PdPtB (Fdd2)

PdPtB was built from Pd2B (Pnnm) by making a 1 + 1 superlattice of Pd and Pt (100) planes, then rearranging the Pt and Pd atoms into a pattern of space group Fdd2.

The geometry is from r2SCAN (our DFT code, 500 eV cutoff) under symmetry constraints. Single-point runs followed with the hybrid HSE06 (our DFT code). Values from PBEsol (our DFT code) follow a separate relaxation.

Computing times, on virtual CPUs of a shared AMD EPYC server
Method | k-points | One run
r2SCAN (our DFT code) | 6×6×6 | 1.8 min on 1 CPU
r2SCAN (VASP) | 6×6×6 | not given
PBEsol (our DFT code) | 6×6×6 | 84 s on 1 CPU
TM (VASP) | 6×6×6 | not given
r2SCAN+rVV10 (VASP) | 6×6×6 | not given
HISS (our DFT code) | 6×6×6 | 2 min on 8 CPUs
HSE06 (our DFT code) | 6×6×6 | 2.4 min on 8 CPUs
One run is the wall time to compute the 12-atom cell from scratch, at fixed geometry with those k-points, plus any analysis of its bands, orbitals and charges, which differs between methods.

HSE06 tends to make a metal's bands too wide and its moments too large, so a GGA is often nearer to measurement. The density of states is a broadened average over interpolated bands, and can be 20% or more from the value at the Fermi level itself. The k-mesh alone can make changes of about 3% in the density of states, so its trend here is hardly resolved.

Property | Method and value
Formation energy (eV/atom) | r2SCAN gives −0.317, PBEsol gives −0.298
Volume per atom (Å³) | r2SCAN gives 12.92, PBEsol gives 12.66
Bulk modulus (GPa) | PBEsol gives 222
Density of states within 0.4 eV of E_F (states/eV per atom) | r2SCAN gives 0.25, HSE06 gives 0.20, PBEsol gives 0.27
Shear modulus (GPa) | PBEsol gives 47
Debye temperature from elasticity (K) | PBEsol gives 269

It has no band gap in r2SCAN. It has none in HISS or HSE06 either.

At 0 K, PBEsol finds no imaginary vibration at the zone centre.

data_PdPtB
_symmetry_space_group_name_H-M 'Fdd2'
_symmetry_Int_Tables_number 43
_cell_length_a 8.957
_cell_length_b 10.841
_cell_length_c 6.385
_cell_angle_alpha 90
_cell_angle_beta 90
_cell_angle_gamma 90
loop_
_atom_site_label
_atom_site_fract_x
_atom_site_fract_y
_atom_site_fract_z
B1 0.0092 0.2453 0.7433
Pt1 0.13 0.0751 0.7465
Pd1 0.1232 0.0847 0.2413